Relaxed structures: TiMoAl6

In TiMoAl6, a fraction x of the Ti atoms was replaced by W. Every composition used one cell of 16 atoms with 2 of these sites, and the atoms and the lattice relaxed.

TiMoAl6 (P-1), relaxed in PBE (GPAW):
{"group": "P-1", "cell": {"a": 3.803, "b": 5.027, "c": 7.4, "alpha": 73.41, "beta": 75.11, "gamma": 67.79}, "sites": [["Al", "2i", 0.2473, 0.3788, 0.1264], ["Al", "2i", 0.2518, 0.8714, 0.6251], ["Al", "2i", 0.497, 0.7551, 0.2511], ["Mo", "1a", 0, 0, 0], ["Ti", "1g", 0, 0.5, 0.5]]}

WMoAl6 (P-1), spin-polarized, relaxed in PBE (GPAW):
{"group": "P-1", "cell": {"a": 3.683, "b": 4.968, "c": 7.508, "alpha": 76.28, "beta": 75.81, "gamma": 68.26}, "sites": [["Al", "2i", 0.2497, 0.8759, 0.6246], ["Al", "2i", 0.2505, 0.3738, 0.1252], ["Al", "2i", 0.4988, 0.2517, 0.7507], ["Mo", "1a", 0, 0, 0], ["W", "1g", 0, 0.5, 0.5]]}
